Relaxed structures: MgGeN2

One point defect at a time was put into MgGeN2: N vacancy (next to 1 Ge and 3 Mg); Mg vacancy; Ge-on-Mg antisite. The perfect cell has 36 atoms. Its lattice was held, and the atoms relaxed.

A neutral N vacancy (next to 1 Ge and 3 Mg) in MgGeN2 (P3m1), 36-atom cell, spin-polarized, relaxed in PBEsol (VASP):
{"group": "R3m", "cell": {"a": 9.627, "c": 16.107}, "sites": [["Ge", "3a", 0, 0, 0.1595], ["Ge", "3a", 0, 0, 0.4916], ["Ge", "3a", 0, 0, 0.8158], ["Ge", "18c", 0.0006, 0.3321, 0.8257], ["Mg", "9b", 0.2189, 0.4378, 0.3343], ["Mg", "9b", 0.2195, 0.1098, 0.0028], ["Mg", "9b", 0.2215, 0.4431, 0.0047], ["N", "3a", 0, 0, 0.0501], ["N", "3a", 0, 0, 0.3819], ["N", "9b", 0.2215, 0.1108, 0.8698], ["N", "9b", 0.2218, 0.4436, 0.8715], ["N", "9b", 0.2221, 0.4442, 0.2035], ["N", "18c", 0.0016, 0.3308, 0.7154]]}

A neutral Ge-on-Mg antisite in MgGeN2 (P3m1), 36-atom cell, spin-polarized, relaxed in PBEsol (VASP):
{"group": "R3m", "cell": {"a": 9.627, "c": 16.107}, "sites": [["Ge", "3a", 0, 0, 0.562], ["Ge", "9b", 0.108, 0.554, 0.0492], ["Ge", "9b", 0.1102, 0.2204, 0.0466], ["Ge", "9b", 0.1108, 0.2217, 0.7154], ["Mg", "3a", 0, 0, 0.2268], ["Mg", "3a", 0, 0, 0.8909], ["Mg", "18c", 0.0032, 0.3355, 0.8911], ["N", "3a", 0, 0, 0.0928], ["N", "3a", 0, 0, 0.4364], ["N", "3a", 0, 0, 0.7568], ["N", "9b", 0.1045, 0.209, 0.6], ["N", "9b", 0.1106, 0.2212, 0.9365], ["N", "9b", 0.1106, 0.5553, 0.9393], ["N", "18c", 0.0003, 0.3363, 0.4245]]}
